ZrMoO4 (P21)

The starting structure is that of ZrO2 (P2_1/c), with 1/2 of the Zr replaced by Mo in one ordered arrangement.

Method
We optimised the atoms and lattice with plane-wave PBEsol in VASP, keeping the symmetry. For comparison we relaxed it with the machine-learned potential PET-OMAD-S.

Computing times, on virtual CPUs of a shared server
Method | k-points | One run
PBEsol (VASP) | 6×6×6 | 3.5 min on 2 CPUs
r2SCAN+rVV10 (VASP) | 6×6×6 | 4.5 min on 8 CPUs
PET-OMAD-S | n/a | under 1 s on 1 CPU
One run is the wall time to compute the 12-atom cell from scratch, at fixed geometry with those k-points, plus any analysis of its bands, orbitals and charges, which differs between methods.

The density of states is a broadened average over interpolated bands, and can be 20% or more from the value at the Fermi level itself.

Properties
Formation energy (eV/atom): PBEsol gives −2.626
Volume per atom (Å³): PBEsol gives 10.89, PET-OMAD-S gives 10.81
Bulk modulus (GPa): PET-OMAD-S gives 196
Density of states within 0.4 eV of E_F (states/eV per atom): PBEsol gives 0.41

It has no band gap in PBEsol, and the states at the Fermi level are mainly Mo d.

Stability
At 0 K, PET-OMAD-S finds no imaginary vibration at the zone centre.

Structure
The crystal is monoclinic (P21). Its primitive cell in fractional coordinates:
a, b, c = 5.037, 5.069, 5.227 Å; α, β, γ = 90°, 101.65°, 90°
O 0.072 0.1672 0.6072
O 0.0506 0.3267 0.0849
O 0.5622 0.2564 0.7704
O 0.4378 0.7564 0.2296
O 0.5583 0.2462 0.2548
O 0.4417 0.7462 0.7452
O 0.928 0.6672 0.3928
O 0.9494 0.8267 0.9151
Zr 0.7186 0.9538 0.5483
Zr 0.2814 0.4538 0.4517
Mo 0.7225 0.5497 0.0426
Mo 0.2775 0.0497 0.9574